WVC (I-4m2)

WVC was derived from WMoC (I-4m2; itself made from Mo2N by substitution) by replacing Mo by V.

We optimised the atoms and lattice with plane-wave PBEsol, keeping the symmetry. For comparison we relaxed it with the machine-learned potential PET-OMAD-S and r2SCAN.

Computing times, on virtual CPUs of a shared Intel Xeon (Granite Rapids) server
Method | k-points | One run
PBEsol | 13×13×13 | 1.9 min on 1 CPU
r2SCAN | 13×13×13 | 2.9 min on 1 CPU
PET-OMAD-S | n/a | under 1 s on 1 CPU
One run is the wall time to compute the 6-atom cell from scratch, at fixed geometry with those k-points, plus any analysis of its bands, orbitals and charges, which differs between methods.

The formation energy's elemental references include diamond-cubic C. The resistivity is only the part that phonons cause in a perfect, ordered crystal, by the Boltzmann equation with harmonic phonons and no thermal expansion. In tests, half of 39 compounds measured 1.2 to 2 times PBEsol's, in part from their defects. A third measured more, carbides often several times as much, and a few somewhat less. Spin-orbit coupling is left out, and can matter with W: in tests with Ta, W, Re, Ir and Pt, leaving it out put the resistivity 4 to 36% low. With a mean free path under about 3 nm a real metal's resistivity begins to saturate. That is left out, and may be why PBEsol puts titanium's and vanadium's about 25% high. The mean over directions is the inverse of the mean conductivity, and is near a polycrystal's value.

The crystal is tetragonal (I-4m2). Its primitive cell in fractional coordinates:
a, b, c = 4.983, 4.983, 4.983 Å; α, β, γ = 130.59°, 130.59°, 72.47°
C 0.25 0.75 0.5
C 0.5 0.5 0
V 0.2504 0.2504 0
V 0.7496 0.7496 0
W 0.0013 0.5013 0.5
W 0.4987 0.9987 0.5

Property | PBEsol | PET-OMAD-S | r2SCAN
Formation energy (eV/atom) | −0.229 | −0.214 | −0.219
Volume per atom (Å³) | 11.62 | 11.63 | 11.79
Resistivity from phonons at 300 K (mean over directions), in μΩ cm | 43.0 | n/a | n/a
Bulk modulus (GPa) | n/a | 232 | 237

It has no band gap in PBEsol, and the states at the Fermi level are mainly V d and W d.

At 0 K, PBEsol finds no imaginary vibration in a supercell of 162 atoms.